Relaxed structures: SnGe3

The amount of Bi in SnGe3 was varied, by putting it in place of one Sn atom in cells of 32 and 16 atoms. In each cell the atoms and the lattice relaxed.

Bi substituting for Sn in SnGe3 (P-6m2), 12.5% Bi, relaxed in r2SCAN (VASP):
{"group": "P3m1", "cell": {"a": 8.387, "c": 13.734}, "sites": [["Bi", "1a", 0, 0, 0.3978], ["Ge", "1b", "1/3", "2/3", 0.0903], ["Ge", "1b", "1/3", "2/3", 0.908], ["Ge", "1c", "2/3", "1/3", 0.1448], ["Ge", "1c", "2/3", "1/3", 0.3235], ["Ge", "1c", "2/3", "1/3", 0.6759], ["Ge", "1c", "2/3", "1/3", 0.8544], ["Ge", "3d", 0.1665, 0.333, 0.1438], ["Ge", "3d", 0.1666, 0.3333, 0.8542], ["Ge", "3d", 0.169, 0.3379, 0.6752], ["Ge", "3d", 0.173, 0.3461, 0.3227], ["Ge", "3d", 0.3329, 0.1665, 0.9082], ["Ge", "3d", 0.3336, 0.1668, 0.0901], ["Sn", "1a", 0, 0, 0.6149], ["Sn", "3d", 0.501, 0.0019, 0.6049], ["Sn", "3d", 0.502, 0.004, 0.3978]]}

Bi substituting for Sn in SnGe3 (P-6m2), 12.5% Bi, relaxed in PBEsol (GPAW):
{"group": "P3m1", "cell": {"a": 8.379, "c": 13.705}, "sites": [["Bi", "1a", 0, 0, 0.3983], ["Ge", "1b", "1/3", "2/3", 0.0908], ["Ge", "1b", "1/3", "2/3", 0.9078], ["Ge", "1c", "2/3", "1/3", 0.1444], ["Ge", "1c", "2/3", "1/3", 0.3235], ["Ge", "1c", "2/3", "1/3", 0.6759], ["Ge", "1c", "2/3", "1/3", 0.855], ["Ge", "3d", 0.1664, 0.3327, 0.1439], ["Ge", "3d", 0.1667, 0.3334, 0.8541], ["Ge", "3d", 0.1691, 0.3382, 0.6744], ["Ge", "3d", 0.1732, 0.3464, 0.3234], ["Ge", "3d", 0.3328, 0.1664, 0.908], ["Ge", "3d", 0.3335, 0.1667, 0.0903], ["Sn", "1a", 0, 0, 0.6145], ["Sn", "3d", 0.5012, 0.0024, 0.6044], ["Sn", "3d", 0.5023, 0.0046, 0.3982]]}

Bi substituting for Sn in SnGe3 (P-6m2), 25% Bi, relaxed in r2SCAN (VASP):
16
Lattice="4.1848 0 0 -2.0924 3.6241 0 0 0 28.0102" pbc="T T T"
Ge 0 2.416 1.059
Ge 0 0 1.813
Ge 0 0 4.274
Bi 2.092 1.208 5.551
Sn 2.092 1.208 8.748
Ge 0 0 9.684
Ge 0 0 12.148
Ge 0 2.416 12.901
Ge 0 2.416 15.404
Ge 0 0 16.165
Ge 0 0 18.618
Sn 2.092 1.208 19.568
Sn 2.092 1.208 22.412
Ge 0 0 23.362
Ge 0 0 25.812
Ge 0 2.416 26.563

Bi substituting for Sn in SnGe3 (P-6m2), 25% Bi, relaxed in PBEsol (GPAW):
16
Lattice="4.1825 0 0 -2.0912 3.6221 0 0 0 27.8305" pbc="T T T"
Ge 0 2.415 1.089
Ge 0 0 1.829
Ge 0 0 4.307
Bi 2.091 1.207 5.577
Sn 2.091 1.207 8.628
Ge 0 0 9.562
Ge 0 0 12.033
Ge 0 2.415 12.779
Ge 0 2.415 15.28
Ge 0 0 16.035
Ge 0 0 18.489
Sn 2.091 1.207 19.445
Sn 2.091 1.207 22.269
Ge 0 0 23.223
Ge 0 0 25.681
Ge 0 2.415 26.419
